Relaxed structures: Li3Ni3TeO8

Biaxial strain was applied to Li3Ni3TeO8 in the (0001) plane. Positive strain is tensile. Indices refer to the conventional cell of the ordered crystal (R-3m). On the cubic axes of the simpler crystal in which Li and Ni aren't told apart, (0001) is of the type {111}. The atoms and the rest of the lattice relaxed, so that the only stress is the imposed one.

Li3Ni3TeO8 (R-3m), spin-polarized, relaxed in PBEsol (VASP):
{"group": "R-3m", "cell": {"a": 5.913, "c": 14.548}, "sites": [["Li", "9d", 0, 0.5, 0.5], ["Ni", "9e", 0, 0.5, 0], ["O", "6c", 0, 0, 0.2667], ["O", "18h", 0.0204, 0.5102, 0.7424], ["Te", "3a", 0, 0, 0]]}

Li3Ni3TeO8 (R-3m), -0.8% biaxial strain in the (0001) plane, spin-polarized, relaxed in PBEsol (VASP):
{"group": "R-3m", "cell": {"a": 5.865, "c": 14.61}, "sites": [["Li", "9d", 0, 0.5, 0.5], ["Ni", "9e", 0, 0.5, 0], ["O", "6c", 0, 0, 0.2658], ["O", "18h", 0.0194, 0.5097, 0.7425], ["Te", "3a", 0, 0, 0]]}

Li3Ni3TeO8 (R-3m), -1.6% biaxial strain in the (0001) plane, spin-polarized, relaxed in PBEsol (VASP):
{"group": "R-3m", "cell": {"a": 5.818, "c": 14.673}, "sites": [["Li", "9d", 0, 0.5, 0.5], ["Ni", "9e", 0, 0.5, 0], ["O", "6c", 0, 0, 0.2649], ["O", "18h", 0.0183, 0.5092, 0.7426], ["Te", "3a", 0, 0, 0]]}

Li3Ni3TeO8 (R-3m), -2.4% biaxial strain in the (0001) plane, spin-polarized, relaxed in PBEsol (VASP):
{"group": "R-3m", "cell": {"a": 5.771, "c": 14.737}, "sites": [["Li", "9d", 0, 0.5, 0.5], ["Ni", "9e", 0, 0.5, 0], ["O", "6c", 0, 0, 0.264], ["O", "18h", 0.0173, 0.5087, 0.7428], ["Te", "3a", 0, 0, 0]]}

Li3Ni3TeO8 (R-3m), -2.4% biaxial strain in the (0001) plane, other dimensions held, spin-polarized, relaxed in PBEsol (VASP):
{"group": "R-3m", "cell": {"a": 5.771, "c": 14.548}, "sites": [["Li", "9d", 0, 0.5, 0.5], ["Ni", "9e", 0, 0.5, 0], ["O", "6c", 0, 0, 0.2635], ["O", "18h", 0.0171, 0.5085, 0.7435], ["Te", "3a", 0, 0, 0]]}
